Computed properties of BeMnAsCl (Cm)

BeMnAsCl was built from BeMnPCl (P3m1; itself made from BeO by substitution) by replacing P by As.

Method
VASP relaxed the cell in rev-vdW-DF2, with PBE PAW potentials (Be, Cl, Mn_pv, As), a 500 eV cutoff, Gaussian smearing of 0.1 eV.

Computing times, on virtual CPUs of a shared server
Method | k-points | One run
rev-vdW-DF2 (VASP) | 11×7×11 | 7.8 min on 16 CPUs
One run is the wall time to compute the 8-atom cell from scratch, at fixed geometry with those k-points, plus any analysis of its bands, orbitals and charges, which differs between methods.

The cell's proportions changed by 45% as it relaxed. The formation energy's elemental references include antiferromagnetic fcc Mn. Bulk BeMnAsCl was computed with one antiparallel order, which can lower its symmetry. At its relaxed geometry under rev-vdW-DF2, the parallel order ends about 155 meV per magnetic atom higher, and no other order was tried.

Properties
Property | rev-vdW-DF2
Formation energy (eV/atom) | −0.395
Volume per atom (Å³) | 17.90

It has no band gap in rev-vdW-DF2.

Structure
The crystal is monoclinic (Cm). Its primitive cell in POSCAR format:
BeMnAsCl
1.0
3.6488 0 0
0 6.238 1.1708
-1.8244 4.376 7.111
Be As Cl Mn
2 2 2 2
Direct
0.9949 0.3927 0.9897
0.4952 0.8929 0.9904
0.9218 0.8599 0.8436
0.4212 0.3612 0.8423
0.1601 0.1137 0.3202
0.6602 0.615 0.3204
0.8007 0.7558 0.6015
0.3009 0.2538 0.6019